Relaxed structures: Ba2SrTi3O9

A uniaxial stress strained Ba2SrTi3O9 along [100]. Positive strain is tensile. Indices refer to the conventional cell of the ordered crystal (Cmmm). On the cubic axes of the simpler crystal in which Sr and Ba aren't told apart, [100] is of the type <110>. The atoms and the rest of the lattice relaxed, so that the only stress is the imposed one.

Ba2SrTi3O9 (Cmmm), unstable to distortion according to a learned potential, relaxed in PBEsol (GPAW):
{"group": "Cmmm", "cell": {"a": 5.597, "b": 16.769, "c": 3.954}, "sites": [["Ba", "4j", 0, 0.1668, 0.5], ["O", "2d", 0, 0, 0.5], ["O", "4e", 0.25, 0.25, 0], ["O", "4j", 0, 0.3366, 0.5], ["O", "8p", 0.2464, 0.4184, 0], ["Sr", "2c", 0, 0.5, 0.5], ["Ti", "2a", 0, 0, 0], ["Ti", "4i", 0, 0.3351, 0]]}

Ba2SrTi3O9 (Cmmm), -1.6% uniaxial strain along [100], relaxed in r2SCAN (VASP):
{"group": "Cmmm", "cell": {"a": 5.528, "b": 16.885, "c": 3.987}, "sites": [["Ba", "4j", 0, 0.1667, 0.5], ["O", "2d", 0, 0, 0.5], ["O", "4e", 0.25, 0.25, 0], ["O", "4j", 0, 0.3364, 0.5], ["O", "8p", 0.2466, 0.4183, 0], ["Sr", "2c", 0, 0.5, 0.5], ["Ti", "2a", 0, 0, 0], ["Ti", "4i", 0, 0.3349, 0]]}

Ba2SrTi3O9 (Cmmm), -1.6% uniaxial strain along [100], relaxed in PBEsol (GPAW):
{"group": "Cmmm", "cell": {"a": 5.507, "b": 16.826, "c": 3.971}, "sites": [["Ba", "4j", 0, 0.1666, 0.5], ["O", "2d", 0, 0, 0.5], ["O", "4e", 0.25, 0.25, 0], ["O", "4j", 0, 0.3365, 0.5], ["O", "8p", 0.2465, 0.4183, 0], ["Sr", "2c", 0, 0.5, 0.5], ["Ti", "2a", 0, 0, 0], ["Ti", "4i", 0, 0.3349, 0]]}

Ba2SrTi3O9 (Cmmm), -0.8% uniaxial strain along [100], relaxed in r2SCAN (VASP):
{"group": "Cmmm", "cell": {"a": 5.573, "b": 16.86, "c": 3.978}, "sites": [["Ba", "4j", 0, 0.1668, 0.5], ["O", "2d", 0, 0, 0.5], ["O", "4e", 0.25, 0.25, 0], ["O", "4j", 0, 0.3365, 0.5], ["O", "8p", 0.2465, 0.4183, 0], ["Sr", "2c", 0, 0.5, 0.5], ["Ti", "2a", 0, 0, 0], ["Ti", "4i", 0, 0.335, 0]]}

Ba2SrTi3O9 (Cmmm), -0.8% uniaxial strain along [100], relaxed in PBEsol (GPAW):
{"group": "Cmmm", "cell": {"a": 5.552, "b": 16.796, "c": 3.963}, "sites": [["Ba", "4j", 0, 0.1667, 0.5], ["O", "2d", 0, 0, 0.5], ["O", "4e", 0.25, 0.25, 0], ["O", "4j", 0, 0.3365, 0.5], ["O", "8p", 0.2465, 0.4184, 0], ["Sr", "2c", 0, 0.5, 0.5], ["Ti", "2a", 0, 0, 0], ["Ti", "4i", 0, 0.335, 0]]}

Ba2SrTi3O9 (Cmmm), +0.8% uniaxial strain along [100], relaxed in r2SCAN (VASP):
{"group": "Cmmm", "cell": {"a": 5.663, "b": 16.814, "c": 3.96}, "sites": [["Ba", "4j", 0, 0.1669, 0.5], ["O", "2d", 0, 0, 0.5], ["O", "4e", 0.25, 0.25, 0], ["O", "4j", 0, 0.3366, 0.5], ["O", "8p", 0.2464, 0.4184, 0], ["Sr", "2c", 0, 0.5, 0.5], ["Ti", "2a", 0, 0, 0], ["Ti", "4i", 0, 0.3352, 0]]}

Ba2SrTi3O9 (Cmmm), +0.8% uniaxial strain along [100], relaxed in PBEsol (GPAW):
{"group": "Cmmm", "cell": {"a": 5.642, "b": 16.743, "c": 3.946}, "sites": [["Ba", "4j", 0, 0.1669, 0.5], ["O", "2d", 0, 0, 0.5], ["O", "4e", 0.25, 0.25, 0], ["O", "4j", 0, 0.3366, 0.5], ["O", "8p", 0.2464, 0.4184, 0], ["Sr", "2c", 0, 0.5, 0.5], ["Ti", "2a", 0, 0, 0], ["Ti", "4i", 0, 0.3351, 0]]}

Ba2SrTi3O9 (Cmmm), +1.6% uniaxial strain along [100], relaxed in r2SCAN (VASP):
{"group": "Cmmm", "cell": {"a": 5.708, "b": 16.794, "c": 3.951}, "sites": [["Ba", "4j", 0, 0.167, 0.5], ["O", "2d", 0, 0, 0.5], ["O", "4e", 0.25, 0.25, 0], ["O", "4j", 0, 0.3366, 0.5], ["O", "8p", 0.2464, 0.4184, 0], ["Sr", "2c", 0, 0.5, 0.5], ["Ti", "2a", 0, 0, 0], ["Ti", "4i", 0, 0.3353, 0]]}

Ba2SrTi3O9 (Cmmm), +1.6% uniaxial strain along [100], relaxed in PBEsol (GPAW):
{"group": "Cmmm", "cell": {"a": 5.687, "b": 16.719, "c": 3.938}, "sites": [["Ba", "4j", 0, 0.1669, 0.5], ["O", "2d", 0, 0, 0.5], ["O", "4e", 0.25, 0.25, 0], ["O", "4j", 0, 0.3367, 0.5], ["O", "8p", 0.2464, 0.4184, 0], ["Sr", "2c", 0, 0.5, 0.5], ["Ti", "2a", 0, 0, 0], ["Ti", "4i", 0, 0.3352, 0]]}

Ba2SrTi3O9 (Cmmm), +1.6% uniaxial strain along [100], other dimensions held, relaxed in r2SCAN (VASP):
{"group": "Cmmm", "cell": {"a": 5.708, "b": 16.837, "c": 3.969}, "sites": [["Ba", "4j", 0, 0.167, 0.5], ["O", "2d", 0, 0, 0.5], ["O", "4e", 0.25, 0.25, 0], ["O", "4j", 0, 0.3366, 0.5], ["O", "8p", 0.2465, 0.4184, 0], ["Sr", "2c", 0, 0.5, 0.5], ["Ti", "2a", 0, 0, 0], ["Ti", "4i", 0, 0.3353, 0]]}

Ba2SrTi3O9 (Cmmm), +1.6% uniaxial strain along [100], other dimensions held, relaxed in PBEsol (GPAW):
{"group": "Cmmm", "cell": {"a": 5.687, "b": 16.769, "c": 3.954}, "sites": [["Ba", "4j", 0, 0.1669, 0.5], ["O", "2d", 0, 0, 0.5], ["O", "4e", 0.25, 0.25, 0], ["O", "4j", 0, 0.3367, 0.5], ["O", "8p", 0.2464, 0.4184, 0], ["Sr", "2c", 0, 0.5, 0.5], ["Ti", "2a", 0, 0, 0], ["Ti", "4i", 0, 0.3352, 0]]}
